Relaxed structures: In3N2P

In In3N2P, one In atom in 12 (site 3 of 4) was replaced by Al, Ge or Pb. All runs used one cell of 24 atoms, in which the atoms and the lattice relaxed.

In3N2P (R3), relaxed in PBEsol (VASP):
{"group": "R3", "cell": {"a": 6.469, "c": 18.255}, "sites": [["In", "3a", 0, 0, 0.1646], ["In", "3a", 0, 0, 0.4787], ["In", "3a", 0, 0, 0.8357], ["In", "9b", 0.044, 0.6852, 0.6748], ["N", "3a", 0, 0, 0.9581], ["N", "9b", 0.0127, 0.6783, 0.7936], ["P", "3a", 0, 0, 0.3018], ["P", "3a", 0, 0, 0.616]]}

Al substituting for In (site 3 of 4) in In3N2P (R3), 1 in 12, relaxed in r2SCAN (VASP):
24
Lattice="-3.2196 5.5765 0 3.2196 5.5765 0 3.2196 1.8588 -11.9999" pbc="T T T"
In 4.505 7.616 -11.795
In 1.124 9.021 -11.795
In 4.031 11.246 -11.795
N 0.856 5.415 -9.624
N 4.261 7.704 -9.624
N 1.322 9.187 -9.624
In 3.22 5.577 -9.411
In 0 7.435 -9.009
Al 3.22 9.294 -8.966
N 3.22 9.294 -6.994
P 3.22 5.577 -6.935
P 0 7.435 -6.506
In 1.04 5.275 -5.922
In 4.049 7.615 -5.922
In 1.351 9.416 -5.922
N 0.961 1.883 -3.743
N 1.108 5.467 -3.743
N 1.15 9.379 -3.743
In 0 7.435 -3.497
In 0 3.718 -2.975
In 3.22 5.577 -2.96
P 0 7.435 -1.005
N 3.22 5.577 -0.699
P 0 3.718 -0.428

Al substituting for In (site 3 of 4) in In3N2P (R3), 1 in 12, relaxed in PBEsol (VASP):
24
Lattice="-3.2065 5.5537 0 3.2065 5.5537 0 3.2065 1.8512 -11.9656" pbc="T T T"
In 4.489 7.593 -11.76
In 1.125 8.977 -11.76
In 4.005 11.199 -11.76
N 0.856 5.399 -9.596
N 4.248 7.667 -9.596
N 1.309 9.149 -9.596
In 3.206 5.554 -9.409
In 0 7.405 -8.976
Al 3.206 9.256 -8.94
N 3.206 9.256 -6.97
P 3.206 5.554 -6.936
P 0 7.405 -6.473
In 1.044 5.247 -5.899
In 4.022 7.58 -5.899
In 1.347 9.388 -5.899
N 0.956 1.874 -3.727
N 1.105 5.444 -3.727
N 1.145 9.342 -3.727
In 0 7.405 -3.508
In 0 3.702 -2.96
In 3.206 5.554 -2.947
P 0 7.405 -1.019
N 3.206 5.554 -0.702
P 0 3.702 -0.417

Ge substituting for In (site 3 of 4) in In3N2P (R3), 1 in 12, relaxed in r2SCAN (VASP):
24
Lattice="-3.2405 5.6127 0 3.2405 5.6127 0 3.2405 1.8709 -12.0201" pbc="T T T"
In 4.535 7.66 -11.825
In 1.126 9.081 -11.825
In 4.061 11.323 -11.825
N 0.833 5.41 -9.632
N 4.269 7.798 -9.632
N 1.379 9.242 -9.632
In 3.241 5.613 -9.419
In 0 7.484 -9.039
Ge 3.241 9.355 -8.992
N 3.241 9.355 -7.017
P 3.241 5.613 -6.929
P 0 7.484 -6.552
In 1.042 5.329 -5.925
In 4.094 7.659 -5.925
In 1.345 9.463 -5.925
N 0.981 1.899 -3.749
N 1.105 5.513 -3.749
N 1.154 9.426 -3.749
In 0 7.484 -3.48
In 0 3.742 -2.995
In 3.24 5.613 -2.989
P 0 7.484 -0.982
N 3.241 5.613 -0.688
P 0 3.742 -0.42

Ge substituting for In (site 3 of 4) in In3N2P (R3), 1 in 12, relaxed in PBEsol (VASP):
24
Lattice="-3.2238 5.5837 0 3.2238 5.5837 0 3.2238 1.8612 -11.9773" pbc="T T T"
In 4.513 7.63 -11.781
In 1.127 9.027 -11.781
In 4.031 11.261 -11.781
N 0.833 5.388 -9.596
N 4.249 7.753 -9.596
N 1.366 9.195 -9.596
In 3.224 5.584 -9.411
In 0 7.445 -8.996
Ge 3.224 9.306 -8.959
N 3.224 9.306 -6.993
P 3.224 5.584 -6.927
P 0 7.445 -6.511
In 1.046 5.292 -5.897
In 4.06 7.616 -5.897
In 1.342 9.427 -5.897
N 0.973 1.888 -3.731
N 1.102 5.482 -3.731
N 1.149 9.38 -3.731
In 0 7.445 -3.493
In 0 3.722 -2.974
In 3.224 5.584 -2.972
P 0 7.445 -1
N 3.224 5.584 -0.692
P 0 3.722 -0.41

Pb substituting for In (site 3 of 4) in In3N2P (R3), 1 in 12, spin-polarized, relaxed in r2SCAN (VASP):
24
Lattice="-3.27 5.6638 0 3.27 5.6638 0 3.27 1.8879 -12.3578" pbc="T T T"
In 4.593 7.592 -12.259
In 1.009 9.218 -12.259
In 4.208 11.509 -12.259
N 1.101 5.796 -10.087
N 4.469 7.476 -10.087
N 0.97 9.383 -10.087
In 3.27 5.664 -9.617
In 0 7.552 -9.344
Pb 3.27 9.44 -9.219
P 3.27 5.664 -7.078
P 0 7.552 -6.831
N 3.27 9.44 -6.72
In 1.067 5.472 -5.984
In 4.206 7.668 -5.984
In 1.268 9.515 -5.984
N 1.041 1.876 -3.807
N 1.125 5.627 -3.807
N 1.104 9.488 -3.807
In 0 7.552 -3.368
In 0 3.776 -3.203
In 3.27 5.664 -3.048
N 3.27 5.664 -0.806
P 0 7.552 -0.844
P 0 3.776 -0.705

Pb substituting for In (site 3 of 4) in In3N2P (R3), 1 in 12, spin-polarized, relaxed in PBEsol (VASP):
24
Lattice="-3.2558 5.6392 0 3.2558 5.6392 0 3.2558 1.8797 -12.2939" pbc="T T T"
In 4.575 7.573 -12.188
In 1.015 9.169 -12.188
In 4.177 11.454 -12.188
N 1.082 5.754 -10.02
N 4.442 7.465 -10.02
N 0.988 9.338 -10.02
In 3.256 5.639 -9.585
In 0 7.519 -9.281
Pb 3.256 9.399 -9.169
P 3.256 5.639 -7.058
P 0 7.519 -6.775
N 3.256 9.399 -6.731
In 1.067 5.436 -5.956
In 4.174 7.637 -5.956
In 1.27 9.484 -5.956
N 1.03 1.871 -3.787
N 1.121 5.596 -3.787
N 1.105 9.451 -3.787
In 0 7.519 -3.379
In 0 3.759 -3.17
In 3.256 5.639 -3.033
P 0 7.519 -0.864
N 3.256 5.639 -0.803
P 0 3.759 -0.674
